Relaxed structures: In2GaP3

The amount of Ge in In2GaP3 was varied, by putting it in place of one P atom (next to 4 In) in cells of 24 and 12 atoms. In each cell the atoms and the lattice relaxed.

In2GaP3 (P3m1), relaxed in WC (SIESTA):
{"group": "P3m1", "cell": {"a": 4.082, "c": 10.025}, "sites": [["Ga", "1a", 0, 0, 0.6663], ["In", "1b", "1/3", "2/3", 0.993], ["In", "1c", "2/3", "1/3", 0.339], ["P", "1a", 0, 0, 0.4297], ["P", "1b", "1/3", "2/3", 0.7374], ["P", "1c", "2/3", "1/3", 0.0846]]}

Ge substituting for P (next to 4 In) in In2GaP3 (P3m1), 8.33% Ge, relaxed in r2SCAN (VASP):
{"group": "P3m1", "cell": {"a": 8.126, "c": 10.107}, "sites": [["Ga", "1c", "2/3", "1/3", 0.6603], ["Ga", "3d", 0.168, 0.336, 0.6665], ["Ge", "1a", 0, 0, 0.0916], ["In", "1a", 0, 0, 0.3458], ["In", "1b", "1/3", "2/3", 0.9945], ["In", "3d", 0.0008, 0.5004, 0.3386], ["In", "3d", 0.3353, 0.1677, 0.9871], ["P", "1b", "1/3", "2/3", 0.7417], ["P", "1c", "2/3", "1/3", 0.4274], ["P", "3d", 0.1678, 0.3357, 0.4338], ["P", "3d", 0.3358, 0.1679, 0.7346], ["P", "3d", 0.5005, 0.001, 0.0856]]}

Ge substituting for P (next to 4 In) in In2GaP3 (P3m1), 8.33% Ge, relaxed in PBEsol (Quantum ESPRESSO):
{"group": "P3m1", "cell": {"a": 8.09, "c": 10.061}, "sites": [["Ga", "1c", "2/3", "1/3", 0.6605], ["Ga", "3d", 0.168, 0.336, 0.6671], ["Ge", "1a", 0, 0, 0.0919], ["In", "1a", 0, 0, 0.3463], ["In", "1b", "1/3", "2/3", 0.9947], ["In", "3d", 0.0008, 0.5004, 0.3381], ["In", "3d", 0.3352, 0.1676, 0.9869], ["P", "1b", "1/3", "2/3", 0.7421], ["P", "1c", "2/3", "1/3", 0.4271], ["P", "3d", 0.168, 0.3359, 0.4338], ["P", "3d", 0.3357, 0.1679, 0.7344], ["P", "3d", 0.5007, 0.0013, 0.0855]]}

Ge substituting for P (next to 4 In) in In2GaP3 (P3m1), 8.33% Ge, relaxed in WC (SIESTA):
{"group": "P3m1", "cell": {"a": 8.154, "c": 10.135}, "sites": [["Ga", "1c", "2/3", "1/3", 0.6606], ["Ga", "3d", 0.168, 0.3359, 0.6672], ["Ge", "1a", 0, 0, 0.0918], ["In", "1a", 0, 0, 0.346], ["In", "1b", "1/3", "2/3", 0.9947], ["In", "3d", 0.0009, 0.5005, 0.3382], ["In", "3d", 0.3353, 0.1676, 0.987], ["P", "1b", "1/3", "2/3", 0.7421], ["P", "1c", "2/3", "1/3", 0.4268], ["P", "3d", 0.1679, 0.3358, 0.4335], ["P", "3d", 0.3357, 0.1679, 0.7346], ["P", "3d", 0.5006, 0.0012, 0.0854]]}

Ge substituting for P (next to 4 In) in In2GaP3 (P3m1), 16.7% Ge, relaxed in r2SCAN (VASP):
12
Lattice="4.0534 0 0 -2.0267 3.5103 0 0 0 20.4888" pbc="T T T"
Ge 0 2.34 0.982
In 0 2.34 3.618
P 2.027 1.17 4.564
Ga 2.027 1.17 6.913
P 0 0 7.637
In 0 0 10.188
P 0 2.34 11.12
In 0 2.34 13.657
P 2.027 1.17 14.581
Ga 2.027 1.17 16.932
P 0 0 17.661
In 0 0 20.202

Ge substituting for P (next to 4 In) in In2GaP3 (P3m1), 16.7% Ge, relaxed in PBEsol (Quantum ESPRESSO):
12
Lattice="4.0334 0 0 -2.0167 3.4931 0 0 0 20.4152" pbc="T T T"
Ge 0 2.329 0.984
In 0 2.329 3.608
P 2.017 1.164 4.55
Ga 2.017 1.164 6.896
P 0 0 7.611
In 0 0 10.15
P 0 2.329 11.079
In 0 2.329 13.603
P 2.017 1.164 14.525
Ga 2.017 1.164 16.872
P 0 0 17.594
In 0 0 20.123

Ge substituting for P (next to 4 In) in In2GaP3 (P3m1), 16.7% Ge, relaxed in WC (SIESTA):
12
Lattice="4.0662 0 0 -2.0331 3.5214 0 0 0 20.565" pbc="T T T"
Ge 0 2.348 0.991
In 0 2.348 3.633
P 2.033 1.174 4.581
Ga 2.033 1.174 6.948
P 0 0 7.669
In 0 0 10.226
P 0 2.348 11.158
In 0 2.348 13.702
P 2.033 1.174 14.628
Ga 2.033 1.174 16.996
P 0 0 17.724
In 0 0 20.275
